Computed properties of Pb2ZrHfSe6 (Cm)

Pb2ZrHfSe6 was built from Pb2ZrSnO6 (Cm; itself made from PbZrO3 by substitution) by replacing O by Se, then replacing Sn by Hf.

Structure relaxed by PBEsol in the program GPAW. Also run on that structure: G0W0@PBE (VASP). Relaxed separately: rSCAN (VASP).

Computing times, on virtual CPUs of a shared server
Method | k-points | One run
PBEsol (GPAW) | 3×3×4 | 3.9 min on 2 CPUs
rSCAN (VASP) | 3×3×4 | not given
r2SCANh (VASP) | 2×2×2 | not given
G0W0@PBE (VASP) | 2×2×2 | not given
One run is the wall time to compute the 10-atom cell from scratch, at fixed geometry with those k-points, plus any analysis of its bands, orbitals and charges, which differs between methods.

The G0W0@PBE gap is rough, as its k-mesh is coarse. Spin-orbit coupling is left out of the properties listed below, though the crystal holds Pb.

Property | PBEsol | G0W0@PBE | rSCAN
Band gap (eV) | 0.81 | 1.71 | 1.09
Formation energy (eV/atom) | −0.795 | n/a | −1.016
Volume per atom (Å³) | 31.12 | n/a | 32.00
Harmonic-mean electron mass (m_e) | n/a | n/a | 0.573
Harmonic-mean hole mass (m_e) | n/a | n/a | 0.47

In PBEsol the gap is indirect; the valence edge is mainly Se p; the conduction edge is mainly Zr d and Hf d. The machine-learned potential SevenNet-l3i5 has no result, as it relaxes the crystal to another structure.

At 0 K, PBEsol in the program VASP finds no imaginary vibration at the zone centre.

The crystal is monoclinic (Cm). Its primitive cell in POSCAR format:
Pb2ZrHfSe6
1.0
6.3959 -4.675 -0.058
6.3959 4.675 -0.058
-0.7432 0 5.2099
Se Zr Hf Pb
6 1 1 2
Direct
0.2102 0.2102 0.6064
0.9786 0.9786 0.0303
0.1729 0.6768 0.4925
0.709 0.709 0.6112
0.476 0.476 0.0315
0.6768 0.1729 0.4925
0.5159 0.5159 0.5524
0.0172 0.0172 0.5507
0.0688 0.5676 0.9232
0.5676 0.0688 0.9232

Hf has 5 Se at 2.44 to 2.71 Å; Zr has 5 Se at 2.44 to 2.71 Å; Pb has 6 Se at 2.82 to 3.11 Å.